Relaxed structures: Sc4Sb3Se

In Sc4Sb3Se, every Sc atom was replaced by Y, In or Lu. Each began in the structure of Sc4Sb3Se, and the atoms and the lattice relaxed within its symmetry.

Sc4Sb3Se (Pmm2), relaxed in PBEsol (VASP):
{"group": "Pmm2", "cell": {"a": 4.027, "b": 6.768, "c": 7.013}, "sites": [["Sb", "1a", 0, 0, 0.3274], ["Sb", "1b", 0, 0.5, 0.663], ["Sb", "1c", 0.5, 0, 0.8262], ["Sc", "2g", 0, 0.2548, 0.0003], ["Sc", "2h", 0.5, 0.2535, 0.4871], ["Se", "1d", 0.5, 0.5, 0.1608]]}

Sc4Sb3Se (Pmm2), relaxed in mBEEF (VASP):
{"group": "Pmm2", "cell": {"a": 4.068, "b": 6.815, "c": 7.14}, "sites": [["Sb", "1a", 0, 0, 0.3259], ["Sb", "1b", 0, 0.5, 0.6636], ["Sb", "1c", 0.5, 0, 0.8255], ["Sc", "2g", 0, 0.2539, 0.9992], ["Sc", "2h", 0.5, 0.2533, 0.4883], ["Se", "1d", 0.5, 0.5, 0.1621]]}

Y4Sb3Se (Pmm2), relaxed in PBEsol (VASP):
{"group": "Pmm2", "cell": {"a": 4.23, "b": 7.27, "c": 7.335}, "sites": [["Sb", "1a", 0, 0, 0.3267], ["Sb", "1b", 0, 0.5, 0.6614], ["Sb", "1c", 0.5, 0, 0.8281], ["Se", "1d", 0.5, 0.5, 0.1607], ["Y", "2g", 0, 0.2534, 0.998], ["Y", "2h", 0.5, 0.2518, 0.4897]]}

Y4Sb3Se (Pmm2), relaxed in mBEEF (VASP):
{"group": "Pmm2", "cell": {"a": 4.3, "b": 7.326, "c": 7.455}, "sites": [["Sb", "1a", 0, 0, 0.3258], ["Sb", "1b", 0, 0.5, 0.6611], ["Sb", "1c", 0.5, 0, 0.8288], ["Se", "1d", 0.5, 0.5, 0.1611], ["Y", "2g", 0, 0.2516, 0.996], ["Y", "2h", 0.5, 0.2504, 0.4917]]}

In4Sb3Se (Pmm2), relaxed in PBEsol (VASP):
{"group": "Pmm2", "cell": {"a": 4.154, "b": 7.266, "c": 7.158}, "sites": [["In", "2g", 0, 0.2569, 0.9958], ["In", "2h", 0.5, 0.251, 0.4906], ["Sb", "1a", 0, 0, 0.3216], ["Sb", "1b", 0, 0.5, 0.6586], ["Sb", "1c", 0.5, 0, 0.8352], ["Se", "1d", 0.5, 0.5, 0.164]]}

In4Sb3Se (Pmm2), relaxed in mBEEF (VASP):
{"group": "Pmm2", "cell": {"a": 4.208, "b": 7.206, "c": 7.243}, "sites": [["In", "2g", 0, 0.2526, 0.9943], ["In", "2h", 0.5, 0.2509, 0.4902], ["Sb", "1a", 0, 0, 0.3219], ["Sb", "1b", 0, 0.5, 0.6605], ["Sb", "1c", 0.5, 0, 0.8355], ["Se", "1d", 0.5, 0.5, 0.1651]]}

Lu4Sb3Se (Pmm2), relaxed in PBEsol (VASP):
{"group": "Pmm2", "cell": {"a": 4.173, "b": 7.019, "c": 7.233}, "sites": [["Lu", "2g", 0, 0.2529, 0.9981], ["Lu", "2h", 0.5, 0.2518, 0.4893], ["Sb", "1a", 0, 0, 0.3267], ["Sb", "1b", 0, 0.5, 0.6615], ["Sb", "1c", 0.5, 0, 0.8281], ["Se", "1d", 0.5, 0.5, 0.1609]]}

In4Sb3Se (Pmm2), held on the lattice of Sc4Sb3Se, relaxed in r2SCAN (VASP):
{"group": "Pmm2", "cell": {"a": 4.094, "b": 6.83, "c": 7.11}, "sites": [["In", "2g", 0, 0.2537, 0.9961], ["In", "2h", 0.5, 0.2485, 0.4909], ["Sb", "1a", 0, 0, 0.3217], ["Sb", "1b", 0, 0.5, 0.6584], ["Sb", "1c", 0.5, 0, 0.8341], ["Se", "1d", 0.5, 0.5, 0.1638]]}

In4Sb3Se (Pmm2), held on the lattice of Sc4Sb3Se, relaxed in PBEsol (VASP):
{"group": "Pmm2", "cell": {"a": 4.027, "b": 6.768, "c": 7.013}, "sites": [["In", "2g", 0, 0.2557, 0.997], ["In", "2h", 0.5, 0.2497, 0.4902], ["Sb", "1a", 0, 0, 0.3214], ["Sb", "1b", 0, 0.5, 0.6591], ["Sb", "1c", 0.5, 0, 0.8328], ["Se", "1d", 0.5, 0.5, 0.1644]]}

In4Sb3Se (Pmm2), held on the lattice of Sc4Sb3Se, relaxed in mBEEF (VASP):
{"group": "Pmm2", "cell": {"a": 4.068, "b": 6.815, "c": 7.14}, "sites": [["In", "2g", 0, 0.2549, 0.9969], ["In", "2h", 0.5, 0.2469, 0.4906], ["Sb", "1a", 0, 0, 0.3192], ["Sb", "1b", 0, 0.5, 0.6591], ["Sb", "1c", 0.5, 0, 0.8333], ["Se", "1d", 0.5, 0.5, 0.1654]]}
